GeSb2Se2Te2 (I-4m2)

The starting structure is that of GeSb2Te4 (I-4m2), with 1/2 of the Te replaced by Se in one ordered arrangement.

Method
GPAW relaxed the cell in PBEsol, with GPAW's PBE PAW data sets, plane waves to 550 eV, Gaussian smearing of 0.02 eV. A copy was also relaxed with the machine-learned potential PET-OMAD-S and PBE (VASP).

Computing times, on virtual CPUs of a shared server
Method | k-points | One run
PBEsol (GPAW) | 6×6×6 | 4.2 min on 2 CPUs
PBE (VASP) | 6×6×6 | not given
r2SCAN+rVV10 (VASP) | 6×6×6 | not given
PET-OMAD-S | n/a | under 1 s on 1 CPU
One run is the wall time to compute the 7-atom cell from scratch, at fixed geometry with those k-points, plus any analysis of its bands, orbitals and charges, which differs between methods.

A machine-learned potential finds that this structure, once disturbed, distorts and gains at least 38 meV per atom.

Structure
{"space_group": "I-4m2 (No. 119)", "abc_angstrom": [5.807, 5.807, 11.765], "angles": [90, 90, 90], "sites": [["Ge", "2a", 0, 0, 0], ["Se", "4f", 0.5, 0, 0.0081], ["Sb", "2b", 0, 0, 0.5], ["Sb", "2d", 0.5, 0, 0.25], ["Te", "4e", 0, 0, 0.2453]]}

Ge has 4 Se at 2.90 and 2 Te at 2.89 Å.

Properties
Method | Formation energy (eV/atom) | Volume per atom (Å³)
PBEsol | −0.061 | 28.34
PET-OMAD-S | −0.055 | 28.53
PBE | −0.062 | 30.00

It has no band gap in PBEsol.

Stability
At 0 K, PET-OMAD-S finds it unstable, with imaginary vibration at the zone centre (down to 98i cm⁻¹).